Relaxed structures: Ba8Sr4O11N

A second N atom was put on O sites at different distances from the first, in N-doped Ba2SrO3. All runs used one cell of 24 atoms, in which the atoms and the lattice relaxed.

Ba8Sr4O11N (C2), spin-polarized, relaxed in PBEsol:
{"group": "C2", "cell": {"a": 10.62, "b": 7.664, "c": 12.649, "beta": 114.81}, "sites": [["Ba", "4c", 0.0824, 0.5003, 0.1688], ["Ba", "4c", 0.087, 0.7552, 0.6732], ["Ba", "4c", 0.2481, 0.2511, 0.9963], ["Ba", "4c", 0.2495, 0.5002, 0.5048], ["N", "2b", 0, 0.4892, 0.5], ["O", "2a", 0, 0.2356, 0], ["O", "2a", 0, 0.7619, 0], ["O", "2b", 0, 0.0096, 0.5], ["O", "4c", 0.1572, 0.2418, 0.3263], ["O", "4c", 0.1586, 0.0093, 0.8297], ["O", "4c", 0.1693, 0.755, 0.3266], ["O", "4c", 0.1702, 0.493, 0.8286], ["Sr", "4c", 0.0836, 0.0003, 0.1647], ["Sr", "4c", 0.085, 0.2458, 0.6702]]}

Ba4Sr2O5N (C2), close pair, spin-polarized, relaxed in PBEsol:
{"group": "C2", "cell": {"a": 10.678, "b": 7.615, "c": 12.742, "beta": 114.77}, "sites": [["Ba", "4c", 0.0843, 0.5, 0.1686], ["Ba", "4c", 0.0871, 0.75, 0.6743], ["Ba", "4c", 0.247, 0.0001, 0.4939], ["Ba", "4c", 0.2488, 0.25, 0.9976], ["N", "2b", 0, 0.0213, 0.5], ["N", "2b", 0, 0.4787, 0.5], ["O", "2a", 0, 0.2376, 0], ["O", "2a", 0, 0.7624, 0], ["O", "4c", 0.1575, 0.2422, 0.3237], ["O", "4c", 0.1593, 0.0043, 0.8309], ["O", "4c", 0.1662, 0.7577, 0.3237], ["O", "4c", 0.1715, 0.4957, 0.8308], ["Sr", "4c", 0.0821, 0, 0.1642], ["Sr", "4c", 0.088, 0.25, 0.676]]}

Ba4Sr2O5N (P1), middle pair, spin-polarized, relaxed in PBEsol:
24
Lattice="3.7966 5.4205 0.0148 -3.7971 5.421 -0.0136 3.8392 0.0011 11.4114" pbc="T T T"
O -1.985 5.4 0.014
O 2.006 5.421 0.025
Ba -1.862 8.138 0.054
Ba 0.026 5.402 1.92
Sr 3.823 5.437 1.897
O 0.066 2.645 1.973
O -0.009 8.196 1.959
O 1.966 5.339 3.719
O -1.932 5.502 3.706
Sr 1.918 2.706 3.783
Ba 1.908 8.128 3.762
O 3.667 2.709 5.677
Ba 3.796 5.355 5.669
Ba 0.002 5.49 5.763
N 3.797 8.128 5.775
Sr 1.902 2.729 7.596
O 1.876 5.317 7.665
O 5.762 5.473 7.689
Ba 1.901 8.146 7.656
N 3.84 2.653 9.413
Sr 0.047 5.356 9.513
Ba 3.831 5.51 9.476
O 3.896 8.214 9.477
Ba 1.982 2.716 11.36

Ba4Sr2O5N (C2/c), far pair, spin-polarized, relaxed in PBEsol:
{"group": "C2/c", "cell": {"a": 10.507, "b": 7.727, "c": 12.708, "beta": 114.37}, "sites": [["Ba", "8f", 0.085, 0.1299, 0.423], ["Ba", "8f", 0.2497, 0.125, 0.7546], ["N", "4e", 0, 0.1348, 0.75], ["O", "4e", 0, 0.385, 0.25], ["O", "8f", 0.1581, 0.3866, 0.5787], ["O", "8f", 0.1702, 0.1308, 0.0786], ["Sr", "8f", 0.0858, 0.3791, 0.9192]]}
